Relaxed structures: La2YFe9

One point defect at a time was put into La2YFe9: Fe vacancy (site 2 of 3); La vacancy. The perfect cell has 36 atoms. Its lattice was held, and the atoms relaxed.

La2YFe9 (R-3m), spin-polarized, relaxed in r2SCAN:
{"group": "R-3m", "cell": {"a": 5.216, "c": 25.098}, "sites": [["Fe", "3b", 0, 0, 0.5], ["Fe", "6c", 0, 0, 0.3326], ["Fe", "18h", 0.0065, 0.5033, 0.078], ["La", "6c", 0, 0, 0.1415], ["Y", "3a", 0, 0, 0]]}

La2YFe9 (R-3m), spin-polarized, relaxed in PBEsol:
{"group": "R-3m", "cell": {"a": 5.043, "c": 24.571}, "sites": [["Fe", "3b", 0, 0, 0.5], ["Fe", "6c", 0, 0, 0.3329], ["Fe", "18h", 0.0032, 0.5016, 0.079], ["La", "6c", 0, 0, 0.1414], ["Y", "3a", 0, 0, 0]]}

A neutral Fe vacancy (site 2 of 3) in La2YFe9 (R-3m), 36-atom cell, spin-polarized, relaxed in r2SCAN:
35
Lattice="0 3.0115 -8.3661 7.8241 -4.5173 0 -7.8241 -4.5173 0" pbc="T T T"
Y -2.514 -1.561 -8.363
Y 2.514 -1.561 -8.363
Y 0 -5.922 -8.343
Fe -5.067 -0.088 -8.343
Fe 5.067 -0.088 -8.343
Fe 0 0.168 -8.349
Fe -1.27 -3.752 -6.476
Fe 1.27 -3.752 -6.476
Fe 0 -1.536 -6.48
Fe -3.941 -3.746 -6.407
Fe 3.941 -3.746 -6.407
Fe -5.23 -1.541 -6.398
Fe 5.23 -1.541 -6.398
Fe -1.322 0.776 -6.392
Fe 1.322 0.776 -6.392
La 0 -6.028 -4.765
La -2.625 -1.497 -4.847
La 2.625 -1.497 -4.847
Fe 0 -2.988 -4.329
Fe -5.205 -3.019 -4.195
Fe 5.205 -3.019 -4.195
La -2.58 -4.516 -3.532
La 2.58 -4.516 -3.532
La 0 0.003 -3.528
Fe -5.222 -4.489 -1.97
Fe 5.222 -4.489 -1.97
Fe -3.942 -2.267 -1.973
Fe -1.276 -2.282 -1.989
Fe 1.276 -2.282 -1.989
Fe 3.942 -2.267 -1.973
Fe -1.331 -6.798 -1.834
Fe 1.331 -6.798 -1.834
Fe 0 -4.479 -1.842
Fe -2.599 -1.509 -0.027
Fe 2.599 -1.509 -0.027

A neutral Fe vacancy (site 2 of 3) in La2YFe9 (R-3m), 36-atom cell, spin-polarized, relaxed in PBEsol:
35
Lattice="0 2.9114 -8.1902 7.564 -4.3671 0 -7.564 -4.3671 0" pbc="T T T"
Y 0 -5.69 -8.175
Y -2.401 -1.527 -8.185
Y 2.401 -1.527 -8.185
Fe -4.883 -0.093 -8.184
Fe 4.883 -0.093 -8.184
Fe 0 0.173 -8.189
Fe -1.237 -3.633 -6.327
Fe 1.237 -3.633 -6.327
Fe 0 -1.473 -6.324
Fe -3.798 -3.641 -6.244
Fe 3.798 -3.641 -6.244
Fe -5.038 -1.473 -6.248
Fe 5.038 -1.473 -6.248
Fe -1.265 0.749 -6.247
Fe 1.265 0.749 -6.247
La 0 -5.811 -4.692
La -2.513 -1.457 -4.736
La 2.513 -1.457 -4.736
Fe 0 -2.897 -4.197
Fe -5.032 -2.915 -4.089
Fe 5.032 -2.915 -4.089
La -2.5 -4.381 -3.458
La 2.5 -4.381 -3.458
La 0 0.037 -3.456
Fe -1.247 -2.189 -1.96
Fe 1.247 -2.189 -1.96
Fe -5.049 -4.36 -1.944
Fe 5.049 -4.36 -1.944
Fe -3.789 -2.189 -1.944
Fe 3.789 -2.189 -1.944
Fe -1.263 -6.55 -1.827
Fe 1.263 -6.55 -1.827
Fe 0 -4.357 -1.846
Fe -2.516 -1.461 -0.015
Fe 2.516 -1.461 -0.015

A neutral La vacancy in La2YFe9 (R-3m), 36-atom cell, spin-polarized, relaxed in r2SCAN:
35
Lattice="0 3.0115 -8.3661 7.8241 -4.5173 0 -7.8241 -4.5173 0" pbc="T T T"
Fe 0 -3.009 -8.36
Fe -2.612 1.498 -8.365
Fe 2.612 1.498 -8.365
Y 0 -6.022 -8.274
Fe -5.193 -0.028 -8.32
Fe 5.193 -0.028 -8.32
Fe 0 0.059 -8.325
Fe -3.9 -3.771 -6.363
Fe 3.9 -3.771 -6.363
Fe -1.254 -3.722 -6.416
Fe 1.254 -3.722 -6.416
Fe -5.209 -1.58 -6.396
Fe 5.209 -1.58 -6.396
Fe 0 -1.471 -6.387
Fe -1.359 0.796 -6.386
Fe 1.359 0.796 -6.386
La -2.607 -1.502 -4.824
La 2.607 -1.502 -4.824
Fe -5.072 -3.098 -4.125
Fe 5.072 -3.098 -4.125
Fe 0 -2.835 -4.15
La -2.168 -4.77 -3.724
La 2.168 -4.77 -3.724
La 0 0.457 -3.669
Fe -5.178 -4.528 -1.989
Fe 5.178 -4.528 -1.989
Fe -3.888 -2.29 -2.002
Fe 3.888 -2.29 -2.002
Fe -1.292 -2.216 -1.997
Fe 1.292 -2.216 -1.997
Fe -1.407 -6.842 -1.861
Fe 1.407 -6.842 -1.861
Fe 0 -4.387 -1.871
Y -2.608 -4.517 -0.056
Y 2.608 -4.517 -0.056

A neutral La vacancy in La2YFe9 (R-3m), 36-atom cell, spin-polarized, relaxed in PBEsol:
35
Lattice="0 2.9114 -8.1902 7.564 -4.3671 0 -7.564 -4.3671 0" pbc="T T T"
Fe 0 -2.902 -8.165
Fe -5.032 -0.017 -8.164
Fe 0 0.036 -8.163
Fe 5.032 -0.017 -8.164
Y 0 -5.813 -8.076
Fe -3.754 -3.654 -6.223
Fe 3.754 -3.654 -6.223
Fe -1.218 -3.626 -6.234
Fe 1.218 -3.626 -6.234
Fe -5.049 -1.506 -6.238
Fe 5.049 -1.506 -6.238
Fe 0 -1.406 -6.218
Fe -1.294 0.766 -6.229
Fe 1.294 0.766 -6.229
La -2.521 -1.455 -4.675
La 2.521 -1.455 -4.675
Fe -4.885 -3.006 -4.075
Fe 4.885 -3.006 -4.075
Fe 0 -2.727 -4.067
La -2.078 -4.624 -3.667
La 2.078 -4.624 -3.667
La 0 0.48 -3.618
Fe -4.99 -4.381 -1.967
Fe 4.99 -4.381 -1.967
Fe -3.751 -2.224 -1.978
Fe 3.751 -2.224 -1.978
Fe -1.246 -2.129 -1.968
Fe 1.246 -2.129 -1.968
Fe -1.318 -6.59 -1.852
Fe 1.318 -6.59 -1.852
Fe 0 -4.288 -1.861
Y -2.516 -4.369 -0.045
Y 2.516 -4.369 -0.045
Fe -2.526 -1.458 -0.002
Fe 2.526 -1.458 -0.002
